Computed properties of V6Te3Se (Amm2)

This crystal was derived from V3Te2 (I4/mmm) by replacing 25% of the Te by Se in an ordered pattern.

How was it computed?
We optimised the atoms and lattice with plane-wave r2SCAN+D3(BJ) in VASP, keeping the symmetry. For comparison we relaxed it with rev-vdW-DF2 (VASP).

Computing times, on virtual CPUs of a shared Intel Xeon server
Method | k-points | One run
r2SCAN+D3(BJ) (VASP) | 7×7×7 | 3.7 min on 6 CPUs
rev-vdW-DF2 (VASP) | 7×7×7 | 2.5 min on 8 CPUs
One run is the wall time to compute the 10-atom cell from scratch, at fixed geometry with those k-points, plus any analysis of its bands, orbitals and charges, which differs between methods.

The density of states is a broadened average over interpolated bands, and can be 20% or more from the value at the Fermi level itself.

Where are the atoms?
The crystal is orthorhombic (Amm2). Its primitive cell in fractional coordinates:
a, b, c = 4.572, 4.571, 9.099 Å; α, β, γ = 104.55°, 90°, 90°
V 0 0.9992 0.9984
V 0.5 0.5018 0.0037
V 0 0.4272 0.8544
V 0.5 0.9277 0.8554
V 0.5 0.0775 0.1551
V 0 0.5776 0.1552
Se 0 0.1431 0.2861
Te 0.5 0.6641 0.3281
Te 0.5 0.3411 0.6821
Te 0 0.8407 0.6814

What does the calculation predict?
Formation energy (eV/atom): r2SCAN+D3(BJ) gives −0.323, rev-vdW-DF2 gives −0.283
Volume per atom (Å³): r2SCAN+D3(BJ) gives 18.41, rev-vdW-DF2 gives 18.64
Density of states within 0.4 eV of E_F (states/eV per atom): r2SCAN+D3(BJ) gives 0.70, rev-vdW-DF2 gives 0.75

It has no band gap in r2SCAN+D3(BJ), and the states at the Fermi level are mainly V d.

What is known of its stability?
Its r2SCAN+D3(BJ) energy of mixing from V3Te2 and V3Se2 in the I4/mmm structure is +7 meV/atom.